Relaxed structures: InGaP2

Films of InGaP2 with (11-20) faces were cut to different thicknesses. Each has the bulk's composition, and bare surfaces. The in-plane lattice was held at the bulk's, and all atoms relaxed.

InGaP2 (P3m1), relaxed in r2SCAN+D3(BJ):
{"group": "P3m1", "cell": {"a": 3.982, "c": 6.597}, "sites": [["Ga", "1b", "1/3", "2/3", 0.5118], ["In", "1c", "2/3", "1/3", 0.0094], ["P", "1b", "1/3", "2/3", 0.1552], ["P", "1c", "2/3", "1/3", 0.6236]]}

The (11-20) surface of InGaP2 (P3m1), 4.0 Å film, relaxed in r2SCAN+D3(BJ):
8
Lattice="6.5966 0 0 0 6.8978 0 0 0 14.9935" pbc="T T F"
P 5.459 1.097 6.182
P 2.377 5.799 6.442
Ga 3.37 0.869 7.121
In 0.009 6.031 7.192
In 0.009 2.582 7.801
Ga 3.37 4.318 7.872
P 2.377 2.35 8.552
P 5.459 4.545 8.811

The (11-20) surface of InGaP2 (P3m1), 6.0 Å film, relaxed in r2SCAN+D3(BJ):
12
Lattice="6.5966 0 0 0 6.8978 0 0 0 16.987" pbc="T T F"
P 5.518 1.327 6.219
P 2.484 5.624 6.396
In 0.05 6.069 6.744
Ga 3.393 0.794 6.91
In 6.367 2.226 8.494
P 2.388 2.282 8.494
Ga 3.095 4.637 8.494
P 5.5 4.614 8.494
Ga 3.393 0.794 10.077
In 0.05 6.069 10.243
P 2.484 5.624 10.591
P 5.518 1.327 10.768

The (11-20) surface of InGaP2 (P3m1), 8.0 Å film, relaxed in r2SCAN+D3(BJ):
16
Lattice="6.5966 0 0 0 6.8978 0 0 0 18.9805" pbc="T T F"
P 5.522 1.276 6.153
P 2.488 5.664 6.459
In 0.067 6.086 6.866
Ga 3.44 0.804 7.002
In 6.436 2.265 8.312
P 2.414 2.291 8.505
Ga 3.138 4.601 8.462
P 5.52 4.604 8.532
P 5.52 1.155 10.449
Ga 3.138 1.152 10.519
P 2.414 5.74 10.476
In 6.436 5.714 10.669
Ga 3.44 4.253 11.978
In 0.067 2.637 12.114
P 2.488 2.215 12.521
P 5.522 4.725 12.828

The (11-20) surface of InGaP2 (P3m1), 10.0 Å film, relaxed in r2SCAN+D3(BJ):
20
Lattice="6.5966 0 0 0 6.8978 0 0 0 20.974" pbc="T T F"
P 5.533 1.309 6.175
P 2.509 5.664 6.471
In 0.083 6.103 6.802
Ga 3.459 0.802 7.018
In 6.449 2.254 8.365
P 5.522 4.589 8.428
P 2.425 2.297 8.527
Ga 3.147 4.608 8.49
Ga 3.166 1.126 10.487
P 5.542 1.166 10.487
P 2.433 5.72 10.487
In 6.466 5.71 10.487
P 2.425 2.297 12.447
Ga 3.147 4.608 12.484
P 5.522 4.589 12.546
In 6.449 2.254 12.609
Ga 3.459 0.802 13.956
In 0.083 6.103 14.172
P 2.509 5.664 14.503
P 5.533 1.309 14.799
